Ta3Co3C (Fd-3m)

The starting structure is Materials Project mp-17158.

VASP relaxed the atoms and the lattice in PBE, with PBE PAW potentials (C, Co, Ta_pv), a 520 eV cutoff, Gaussian smearing of 0.1 eV and 4×4×4 k-points along the computed cell's own vectors. The spins are collinear and spin–orbit coupling is left out, so no moment has an orbital part. An atom's moment is the part within a sphere round it, so the atoms' moments needn't add up to the cell's. In a test, such moments on V to Ni lay typically 0.2 to 0.4 μB from measured ordered moments. In a test, a search of spin orders like the one below ended with antiparallel spins for three in four known antiferromagnets, and with parallel ones for seven in eight ferromagnets.

Computing times, on virtual CPUs of a shared server
Method | k-points | Work | Runs | Total CPU time
PBE (VASP) | 4×4×4 | 1 cell of 28 atoms, relaxed | 4 | 5.1 h
A total includes any relaxation, mostly from another method's geometry, and further runs for band edges, spin states, other properties or references, whose cells and meshes can differ.

The PBE formation energy is against the pure elements, each relaxed by the same method, and has no fitted corrections. In a test on known compounds, such values lay typically 0.05 eV per atom from measured enthalpies, and over 0.18 in one case of ten. It doesn't show whether the crystal is stable against other compounds.

The crystal is cubic, Fd-3m (No. 227, origin choice 1), with a = 11.297 Å. These and the sites are of the conventional cell, and the computed one has 28 atoms.

Element | Site | Position | Spin moment in PBE (μB)
C | 16d | 0.1250, 0.1250, 0.6250 | 0.00
Co | 16c | 0.1250, 0.1250, 0.1250 | 0.90
Co | 32e | 0.1714, 0.1714, 0.3286 | 0.37
Ta | 48f | 0, 0, 0.3015 | −0.08

Net spin moment of the 28-atom cell: PBE gives 5.15 μB
Formation energy: PBE gives −0.352 eV/atom
Volume: PBE gives 12.87 Å³ per atom

In PBE the state given has parallel spins, and no gap or one of under 0.1 eV. Its spins started with sizes of 2.5 μB on Co. The crystal was first relaxed from a start with parallel spins, and two other patterns of signs were then tried at that geometry. The first state is the one given. The nearest other had no atom with a moment of 0.1 μB or more, with a net moment of 0.01 μB for this cell, and lay 11 meV per atom of Co above it. An order that wasn't tried may lie lower. The relaxation kept the symmetry of the atoms and their starting spins. Any distortions of under 0.02 Å were then averaged out.